Triclinic Ge4TeSeS4 from first principles

Ge4TeSeS4 was built from Ge2TeS2 (Cc) by replacing 50% of the Te by Se in an ordered pattern.

Method
Our DFT code relaxed the cell in PBEsol, with our DFT code's soft PAW datasets, plane waves to 420 eV, Gaussian smearing of 0.02 eV. A copy was also relaxed with the hybrid HSE06 (VASP) and the machine-learned potential PET-MAD-S 1.6.

Computing times, on virtual CPUs of a shared AMD EPYC server
Method | k-points | One run
PBEsol (our DFT code) | 4×4×5 | 88 s on 1 CPU
r2SCAN (our DFT code) | 4×4×5 | 89 s on 1 CPU
DD-RSH-CAM (VASP) | 2×2×3 | not given
HSE06 (VASP) | 2×2×3 | not given
HSE06 (our DFT code) | 2×2×3 | 1.9 min on 1 CPU
PET-MAD-S 1.6 | n/a | under 1 s on 1 CPU
One run is the wall time to compute the 10-atom cell from scratch, at fixed geometry with those k-points, plus any analysis of its bands, orbitals and charges, which differs between methods. One run of DD-RSH-CAM (VASP) leaves out the run for its permittivity. Semilocal runs correct the energies, forces and stresses of HSE06 (VASP) and HSE06 (our DFT code) for a coarse k-mesh, and a single run's time leaves them out.

Spin-orbit coupling is left out of the properties listed below, though the crystal holds Te. The formation energy's elemental references include the S8 molecule. The HSE06 k-mesh is coarse, which can put its gap about 0.05 eV off.

Structure
The crystal is triclinic (P1). Its primitive cell in POSCAR format:
Ge4TeSeS4
1.0
4.1855 -7.5102 0.0235
4.0086 7.3872 0.1289
-3.7743 0.0959 5.2014
S Ge Se Te
4 4 1 1
Direct
0.2235 0.4173 0.2757
0.4327 0.232 0.7488
0.0953 0.6953 0.5618
0.6911 0.0856 0.0647
0.9354 0.0663 0.0096
0.0792 0.9473 0.5043
0.9651 0.4554 0.1315
0.4586 0.9631 0.6346
0.9445 0.8013 0.0557
0.784 0.9458 0.5309

Properties
Method | Band gap (eV) | Formation energy (eV/atom) | Volume per atom (Å³) | Mean static permittivity
PBEsol | 1.21 | −0.161 | 32.17 | 10.4
HSE06 | 2.52 | −0.191 | 34.92 | n/a
PET-MAD-S 1.6 | n/a | −0.204 | 34.26 | n/a

In PBEsol the gap is indirect; the conduction edge is mainly S p, Ge s and Ge p. PBEsol+D3(BJ) in the program GPAW has no result, as its relaxation didn't settle in 14 steps. Rev-vdW-DF2 in the program VASP has no result, as its relaxation didn't settle in 14 steps.

Stability
At 0 K, PBEsol finds no imaginary vibration at the zone centre.